Crystal record: RhPdAg4 (Pmmm)

RhPdAg4 was modelled from PtPdAg4 (Pmmm) by replacing Pt by Rh.

Our DFT code relaxed the cell in r2SCAN, with our DFT code's soft PAW datasets, plane waves to 500 eV, Gaussian smearing of 0.1 eV. A copy was also relaxed with the hybrid HSE06 (our DFT code) and PBEsol (our DFT code).

Computing times, on virtual CPUs of a shared AMD EPYC server
Method | k-points | One run
r2SCAN (our DFT code) | 13×9×5 | 1.7 min on 1 CPU
r2SCAN (VASP) | 13×9×5 | not given
PBEsol (our DFT code) | 13×9×5 | 60 s on 1 CPU
r2SCAN (our DFT code, second run) | 13×9×5 | 74 s on 1 CPU
HSE06 (our DFT code) | 11×7×4 | 58 s on 8 CPUs
PBEsol+DMFT (w2dynamics) | 12×8×4 | not given
One run is the wall time to compute the 6-atom cell from scratch, at fixed geometry with those k-points, plus any analysis of its bands, orbitals and charges, which differs between methods. DMFT's k-points and times are for primitive cells, which can have fewer atoms, and one run covers its bands and all the iterations of its loop.

r2SCAN tends to overstate a metal's moments. HSE06 tends to make a metal's bands too wide and its moments too large, so a GGA is often nearer to measurement. The density of states is a broadened average over interpolated bands, and can be 20% or more from the value at the Fermi level itself. Bulk RhPdAg4 was computed with parallel spins. At its relaxed geometry under PBEsol, one antiparallel start ends within 15 meV per magnetic atom, so the true order is left open. That test may not hold for r2SCAN, which finds much larger moments.

data_RhPdAg4
_symmetry_space_group_name_H-M 'Pmmm'
_symmetry_Int_Tables_number 47
_cell_length_a 2.789
_cell_length_b 4.093
_cell_length_c 8.53
_cell_angle_alpha 90
_cell_angle_beta 90
_cell_angle_gamma 90
loop_
_atom_site_label
_atom_site_fract_x
_atom_site_fract_y
_atom_site_fract_z
Pd1 0 0 0
Ag1 0 0 0.3355
Ag2 0.5 0.5 0.1652
Rh1 0.5 0.5 0.5

Property | r2SCAN | HSE06 | PBEsol
Formation energy (eV/atom) | 0.085 | 0.053 | 0.113
Spin moment per atom (μB) | 0.13 | 0.14 | 0.09
Volume per atom (Å³) | 16.23 | 16.51 | 15.70
Bulk modulus (GPa) | n/a | 115 | 152
Density of states at E_F (states/eV per atom) | 0.43 | 0.29 | 0.56
Shear modulus (GPa) | n/a | 39 | 49

It has no band gap in r2SCAN. It has none in HSE06 either. The machine-learned potential SevenNet-0 disagrees on the shear modulus, giving 19 GPa. Dynamical mean-field theory (PBEsol+DMFT in w2dynamics; U = 5.1 eV and J = 0.7 eV on Pd d; U = 4.5 eV and J = 0.67 eV on Rh d) describes the paramagnet at 600 K. Such results depend on U and J. The paramagnet is a Fermi liquid. It has a mass enhancement of 1.4 and no large unscreened d moment.

At 0 K, r2SCAN finds no imaginary vibration at the zone centre, though the machine-learned potential SevenNet-0 finds a vibration that is very soft or unstable. In r2SCAN it is unstable against its elements.